Relaxed structures: SiGe

In SiGe, every Ge atom was replaced by Ga, In, Ta or Pb. Each began in the structure of SiGe, and the atoms and the lattice relaxed within its symmetry.

SiGe (I-4m2), unstable to distortion according to a learned potential, relaxed in AM05 (VASP):
{"group": "I-4m2", "cell": {"a": 4.932, "c": 2.723}, "sites": [["Ge", "2c", 0, 0.5, 0.25], ["Si", "2a", 0, 0, 0]]}

SiGe (I-4m2), unstable to distortion according to a learned potential, relaxed in SCAN (VASP):
{"group": "I-4m2", "cell": {"a": 4.925, "c": 2.74}, "sites": [["Ge", "2c", 0, 0.5, 0.25], ["Si", "2a", 0, 0, 0]]}

SiIn (I-4m2), unstable to distortion according to a learned potential, relaxed in r2SCAN (VASP):
{"group": "I-4m2", "cell": {"a": 5.34, "c": 2.977}, "sites": [["In", "2c", 0, 0.5, 0.25], ["Si", "2a", 0, 0, 0]]}

SiTa (I-4m2), unstable to distortion according to a learned potential, relaxed in r2SCAN (VASP):
{"group": "I-4m2", "cell": {"a": 4.846, "c": 2.843}, "sites": [["Si", "2a", 0, 0, 0], ["Ta", "2c", 0, 0.5, 0.25]]}

SiPb (I-4m2), unstable to distortion according to a learned potential, relaxed in r2SCAN (VASP):
{"group": "I-4m2", "cell": {"a": 5.542, "c": 3.152}, "sites": [["Pb", "2c", 0, 0.5, 0.25], ["Si", "2a", 0, 0, 0]]}

SiPb (I-4m2), unstable to distortion according to a learned potential, relaxed in PBEsol (GPAW):
{"group": "I-4m2", "cell": {"a": 5.505, "c": 3.078}, "sites": [["Pb", "2c", 0, 0.5, 0.25], ["Si", "2a", 0, 0, 0]]}

SiPb (I-4m2), unstable to distortion according to a learned potential, relaxed in AM05 (VASP):
{"group": "I-4m2", "cell": {"a": 5.539, "c": 3.06}, "sites": [["Pb", "2c", 0, 0.5, 0.25], ["Si", "2a", 0, 0, 0]]}

SiPb (I-4m2), unstable to distortion according to a learned potential, relaxed in SCAN (VASP):
{"group": "I-4m2", "cell": {"a": 5.519, "c": 3.127}, "sites": [["Pb", "2c", 0, 0.5, 0.25], ["Si", "2a", 0, 0, 0]]}
